Relaxed structures: Cd2In2O5

In a sheet of Cd2In2O5, every Cd atom was replaced by Zn or Hg. Each began in the structure of Cd2In2O5, and the atoms and the in-plane lattice relaxed within its symmetry.

A sheet of Cd2In2O5, relaxed in PBEsol (Quantum ESPRESSO):
9
Lattice="3.313 0 0 -1.6565 2.8692 0 0 0 22.9897" pbc="T T F"
O 1.657 0.956 6.52
In 0 0 7.31
O 0 1.913 8.759
Cd 1.657 0.956 10.131
O 0 0 11.495
Cd 0 1.913 12.859
O 1.657 0.956 14.231
In 0 0 15.68
O 0 1.913 16.47

A sheet of Zn2In2O5, relaxed in PBEsol (Quantum ESPRESSO):
9
Lattice="3.21 0 0 -1.605 2.7799 0 0 0 22.532" pbc="T T F"
O 1.605 0.927 6.581
In 0 0 7.44
O 0 1.853 8.943
Zn 1.605 0.927 10.1
O 0 0 11.266
Zn 0 1.853 12.432
O 1.605 0.927 13.589
In 0 0 15.092
O 0 1.853 15.951

A sheet of Hg2In2O5, unstable to distortion according to a learned potential, relaxed in PBEsol (Quantum ESPRESSO):
9
Lattice="3.3396 0 0 -1.6698 2.8922 0 0 0 23.2327" pbc="T T F"
O 1.67 0.964 6.496
In 0 0 7.275
O 0 1.928 8.683
Hg 1.67 0.964 10.169
O 0 0 11.616
Hg 0 1.928 13.064
O 1.67 0.964 14.55
In 0 0 15.958
O 0 1.928 16.737

A sheet of Zn2In2O5, held on the lattice of Cd2In2O5, relaxed in PBEsol (Quantum ESPRESSO):
9
Lattice="3.3131 0 0 -1.6565 2.8692 0 0 0 22.9897" pbc="T T F"
O 1.657 0.956 6.985
In 0 0 7.771
O 0 1.913 9.243
Zn 1.657 0.956 10.367
O 0 0 11.495
Zn 0 1.913 12.623
O 1.657 0.956 13.746
In 0 0 15.218
O 0 1.913 16.005
